Relaxed structures: Cd4S3Se

One point defect at a time was put into Cd4S3Se: Se vacancy; S-on-Se antisite. The perfect cell has 32 atoms. Its lattice was held, and the atoms relaxed.

A neutral Se vacancy in Cd4S3Se (P-43m), 32-atom cell, relaxed in PBE (GPAW):
{"group": "R3m", "cell": {"a": 16.921, "c": 10.362}, "sites": [["Cd", "3a", 0, 0, 0.2871], ["Cd", "9b", 0.001, 0.5005, 0.2602], ["Cd", "9b", 0.0652, 0.1304, 0.9215], ["Cd", "9b", 0.1648, 0.0824, 0.5828], ["Cd", "18c", 0.0821, 0.4089, 0.9096], ["S", "9b", 0.082, 0.1641, 0.6705], ["S", "9b", 0.169, 0.0845, 0.331], ["S", "18c", 0.0016, 0.2418, 0.9957], ["Se", "9b", 0.003, 0.5015, 0.0004]]}

A neutral S-on-Se antisite in Cd4S3Se (P-43m), 32-atom cell, relaxed in PBE (GPAW):
{"group": "I-43m", "cell": {"a": 11.965}, "sites": [["Cd", "8c", 0.1239, 0.1239, 0.1239], ["Cd", "24g", 0.1277, 0.3713, 0.3713], ["S", "2a", 0, 0, 0], ["S", "24g", 0.0001, 0.2487, 0.2487], ["Se", "6b", 0, 0, 0.5]]}
